Relaxed structures: Fe9Co2Pt

In Fe9Co2Pt, every Pt atom was replaced by Ni or Pd. Each began in the structure of Fe9Co2Pt, and the atoms and the lattice relaxed within its symmetry.

Fe9Co2Pt (P4/mmm), spin-polarized, relaxed in LDA:
{"group": "P4/mmm", "cell": {"a": 3.942, "c": 8.543}, "sites": [["Co", "2g", 0, 0, 0.3389], ["Fe", "1c", 0.5, 0.5, 0], ["Fe", "2e", 0, 0.5, 0.5], ["Fe", "2h", 0.5, 0.5, 0.3389], ["Fe", "4i", 0, 0.5, 0.1808], ["Pt", "1a", 0, 0, 0]]}

Fe9Co2Ni (P4/mmm), spin-polarized, relaxed in LDA:
{"group": "P4/mmm", "cell": {"a": 3.913, "c": 8.275}, "sites": [["Co", "2g", 0, 0, 0.3327], ["Fe", "1c", 0.5, 0.5, 0], ["Fe", "2e", 0, 0.5, 0.5], ["Fe", "2h", 0.5, 0.5, 0.3334], ["Fe", "4i", 0, 0.5, 0.1685], ["Ni", "1a", 0, 0, 0]]}

Fe9Co2Pd (P4/mmm), spin-polarized, relaxed in LDA:
{"group": "P4/mmm", "cell": {"a": 3.928, "c": 8.545}, "sites": [["Co", "2g", 0, 0, 0.3388], ["Fe", "1c", 0.5, 0.5, 0], ["Fe", "2e", 0, 0.5, 0.5], ["Fe", "2h", 0.5, 0.5, 0.3383], ["Fe", "4i", 0, 0.5, 0.18], ["Pd", "1a", 0, 0, 0]]}
